Relaxed structures: Fe3Ga

In Fe3Ga, every Fe atom was replaced by Li, Mn or Ni. Each began in the structure of Fe3Ga, and the atoms and the lattice relaxed within its symmetry.

Li3Ga (Fm-3m), relaxed in PBEsol (VASP):
{"group": "Fm-3m", "cell": {"a": 6.283}, "sites": [["Ga", "4a", 0, 0, 0], ["Li", "4b", 0, 0, 0.5], ["Li", "8c", 0.25, 0.25, 0.25]]}

Li3Ga (Fm-3m), relaxed in LDA (GPAW):
{"group": "Fm-3m", "cell": {"a": 6.199}, "sites": [["Ga", "4a", 0, 0, 0], ["Li", "4b", 0, 0, 0.5], ["Li", "8c", 0.25, 0.25, 0.25]]}

Mn3Ga (Fm-3m), spin-polarized, not the ground state, relaxed in PBEsol (VASP):
{"group": "Fm-3m", "cell": {"a": 5.651}, "sites": [["Ga", "4a", 0, 0, 0], ["Mn", "4b", 0, 0, 0.5], ["Mn", "8c", 0.25, 0.25, 0.25]]}

Ni3Ga (Fm-3m), unstable to distortion according to a learned potential, relaxed in LDA (GPAW):
{"group": "Fm-3m", "cell": {"a": 5.551}, "sites": [["Ga", "4a", 0, 0, 0], ["Ni", "4b", 0, 0, 0.5], ["Ni", "8c", 0.25, 0.25, 0.25]]}
